Crystal record: Ta2GaSi (R3m)

Ta2GaSi was modelled from Ta2GaC (R3m) by replacing C by Si.

Structure relaxed by r2SCAN in our DFT code. Also run on that structure: RPA@r2SCAN (VASP). Relaxed separately: the hybrid HSE06 (our DFT code) and the machine-learned potential PET-OMAD-S.

Computing times, on virtual CPUs of a shared AMD EPYC server
Method | k-points | One run
r2SCAN (our DFT code) | 14×14×14 | 1.8 min on 1 CPU
r2SCAN+rVV10 (VASP) | 14×14×14 | not given
TM (VASP) | 14×14×14 | not given
HSE06 (our DFT code) | 11×11×11 | 41 s on 8 CPUs
RPA@r2SCAN (VASP) | n/a | not given
PET-OMAD-S | n/a | under 1 s on 1 CPU
One run is the wall time to compute the 4-atom cell from scratch, at fixed geometry with those k-points, plus any analysis of its bands, orbitals and charges, which differs between methods. The RPA's time for a cell covers about twenty starts of its program, on the primitive cell and several k-meshes, which count as one run.

A machine-learned potential finds that this structure, once disturbed, distorts and gains at least 102 meV per atom. The RPA's numerical error is about 5 meV per atom in a crystal with a clear gap and 15 in one without, or at times three times that, so it doesn't resolve smaller differences. The Fermi velocity is from interpolated bands, which at times puts it 10 to 20% too low. HSE06 tends to make a metal's bands too wide and its moments too large, so a GGA is often nearer to measurement. The density of states is a broadened average over interpolated bands, and can be 20% or more from the value at the Fermi level itself.

Property | r2SCAN | HSE06 | RPA@r2SCAN | PET-OMAD-S
Formation energy (eV/atom) | 0.014 | −0.029 | 0.027 | −0.044
Volume per atom (Å³) | 17.38 | 17.32 | n/a | 17.25
Bulk modulus (GPa) | n/a | n/a | n/a | 155
Density of states at E_F (states/eV per atom) | 0.62 | 0.46 | n/a | n/a
Highest phonon at Γ (cm⁻¹) | 435 | 446 | n/a | 458
Mean Fermi velocity (10⁵ m/s) | 3.8 | 4.9 | n/a | n/a

It has no band gap in r2SCAN, and the states at the Fermi level are mainly Ta d. It has none in HSE06 either.

At 0 K, r2SCAN finds no imaginary vibration at the zone centre, though PET-OMAD-S finds a vibration that is very soft or unstable.

The crystal is trigonal, R3m (No. 160, hexagonal axes), with a = 3.452 Å, c = 20.212 Å. Its sites are Si 3a (0, 0, 0.6073); Ga 3a (0, 0, 0.4391); Ta 3a (0, 0, 0.0133), 3a (0, 0, 0.2007).